Relaxed structures: BaSrTi2O6

In BaSrTi2O6, every Sr atom was replaced by Ca or Pb. Each began in the structure of BaSrTi2O6, and the atoms and the lattice relaxed within its symmetry.

BaCaTi2O6 (Fm-3m), unstable to distortion according to a learned potential, relaxed in PBEsol (VASP):
{"group": "Fm-3m", "cell": {"a": 7.84}, "sites": [["Ba", "4a", 0, 0, 0], ["Ca", "4b", 0, 0, 0.5], ["O", "24d", 0, 0.25, 0.25], ["Ti", "8c", 0.25, 0.25, 0.25]]}

BaPbTi2O6 (Fm-3m), unstable to distortion according to a learned potential, relaxed in PBEsol (VASP):
{"group": "Fm-3m", "cell": {"a": 7.907}, "sites": [["Ba", "4a", 0, 0, 0], ["O", "24d", 0, 0.25, 0.25], ["Pb", "4b", 0, 0, 0.5], ["Ti", "8c", 0.25, 0.25, 0.25]]}

BaCaTi2O6 (Fm-3m), held on the lattice of BaSrTi2O6, relaxed in PBEsol (VASP):
{"group": "Fm-3m", "cell": {"a": 7.885}, "sites": [["Ba", "4a", 0, 0, 0], ["Ca", "4b", 0, 0, 0.5], ["O", "24d", 0, 0.25, 0.25], ["Ti", "8c", 0.25, 0.25, 0.25]]}
